Relaxed structures: Ti2SiGeN4O2

Biaxial strain was applied to Ti2SiGeN4O2 in the (001) plane. Positive strain is tensile. Indices refer to the conventional cell of the ordered crystal (P1). The atoms and the rest of the lattice relaxed, so that the only stress is the imposed one.

Ti2SiGeN4O2 (P1), relaxed in PBEsol (GPAW):
10
Lattice="-0.0274 -2.6022 5.058 0.0119 -5.6675 0.0022 5.1642 -0.0006 -0.0005" pbc="T T T"
Ti 0.606 -1.961 0.108
N 3.942 -2.301 0.529
O 3.519 -5.004 0.91
Ti 3.201 -0.959 1.666
N 1.362 -1.382 1.755
Ge 0.632 -7.24 3.444
N 4.021 -6.739 3.411
O 0.832 -3.269 3.938
N 1.533 -6.137 4.616
Si 3.223 -6.36 4.922

Ti2SiGeN4O2 (P1), -1% biaxial strain in the (001) plane, relaxed in PBEsol (GPAW):
10
Lattice="-0.02 -2.5812 5.1072 0.0119 -5.6103 0.0085 5.1126 -0.0006 0.0067" pbc="T T T"
Ti 0.607 -1.929 0.116
N 3.893 -2.262 0.526
O 3.515 -4.942 0.941
Ti 3.176 -0.942 1.698
N 1.336 -1.34 1.776
Ge 0.629 -7.178 3.477
N 3.967 -6.694 3.46
O 0.854 -3.264 3.95
N 1.506 -6.1 4.686
Si 3.196 -6.307 4.978

Ti2SiGeN4O2 (P1), -0.5% biaxial strain in the (001) plane, relaxed in PBEsol (GPAW):
10
Lattice="-0.0238 -2.5916 5.0834 0.0119 -5.6387 0.0054 5.1385 -0.0006 0.003" pbc="T T T"
Ti 0.607 -1.945 0.112
N 3.917 -2.282 0.528
O 3.517 -4.973 0.925
Ti 3.188 -0.951 1.682
N 1.349 -1.361 1.766
N 3.994 -6.716 3.436
Ge 0.631 -7.209 3.461
O 0.843 -3.266 3.945
N 1.52 -6.118 4.652
Si 3.209 -6.333 4.95

Ti2SiGeN4O2 (P1), +0.5% biaxial strain in the (001) plane, relaxed in PBEsol (GPAW):
10
Lattice="-0.0309 -2.6125 5.0329 0.012 -5.6959 -0.0008 5.1901 -0.0006 -0.0039" pbc="T T T"
Ti 0.606 -1.976 0.104
N 3.966 -2.319 0.529
O 3.522 -5.034 0.895
N 1.376 -1.402 1.744
Ti 3.214 -0.967 1.651
Ge 0.634 -7.271 3.427
N 4.049 -6.762 3.387
O 0.82 -3.273 3.931
N 1.547 -6.156 4.582
Si 3.237 -6.386 4.893

Ti2SiGeN4O2 (P1), +1% biaxial strain in the (001) plane, relaxed in PBEsol (GPAW):
10
Lattice="-0.0343 -2.6231 5.0071 0.0121 -5.7242 -0.0035 5.2159 -0.0006 -0.0073" pbc="T T T"
Ti 0.606 -1.991 0.099
N 3.99 -2.336 0.529
O 3.523 -5.063 0.881
Ti 3.227 -0.974 1.635
N 1.389 -1.422 1.733
Ge 0.637 -7.302 3.41
N 4.077 -6.785 3.362
O 0.808 -3.277 3.923
N 1.56 -6.175 4.548
Si 3.251 -6.413 4.865

Ti2SiGeN4O2 (P1), +1% biaxial strain in the (001) plane, other dimensions held, relaxed in PBEsol (GPAW):
10
Lattice="-0.0277 -2.6281 5.0581 0.0121 -5.7242 0.0021 5.2159 -0.0006 -0.0005" pbc="T T T"
Ti 0.611 -1.986 0.114
N 3.995 -2.347 0.546
O 3.51 -5.078 0.872
Ti 3.233 -0.98 1.656
N 1.397 -1.438 1.763
N 4.08 -6.781 3.4
Ge 0.643 -7.299 3.451
O 0.806 -3.266 3.997
N 1.568 -6.169 4.589
Si 3.258 -6.421 4.912
